Relaxed structures: In2Al3As4Sb

In In2Al3As4Sb, every Sb atom was replaced by P or Bi. Each began in the structure of In2Al3As4Sb, and the atoms and the lattice relaxed within its symmetry.

In2Al3As4Sb (I-4m2), relaxed in PBEsol (VASP):
{"group": "I-4m2", "cell": {"a": 4.201, "c": 29.648}, "sites": [["Al", "2a", 0, 0, 0], ["Al", "4e", 0, 0, 0.1963], ["As", "4f", 0, 0.5, 0.0448], ["As", "4f", 0, 0.5, 0.6512], ["In", "4e", 0, 0, 0.4021], ["Sb", "2c", 0, 0.5, 0.25]]}

In2Al3As4P (I-4m2), relaxed in PBEsol (VASP):
{"group": "I-4m2", "cell": {"a": 4.101, "c": 28.929}, "sites": [["Al", "2a", 0, 0, 0], ["Al", "4e", 0, 0, 0.2056], ["As", "4f", 0, 0.5, 0.0473], ["As", "4f", 0, 0.5, 0.6585], ["In", "4e", 0, 0, 0.397], ["P", "2c", 0, 0.5, 0.25]]}

In2Al3As4Bi (I-4m2), relaxed in PBEsol (VASP):
{"group": "I-4m2", "cell": {"a": 4.223, "c": 29.832}, "sites": [["Al", "2a", 0, 0, 0], ["Al", "4e", 0, 0, 0.1942], ["As", "4f", 0, 0.5, 0.0443], ["As", "4f", 0, 0.5, 0.6495], ["Bi", "2c", 0, 0.5, 0.25], ["In", "4e", 0, 0, 0.4032]]}
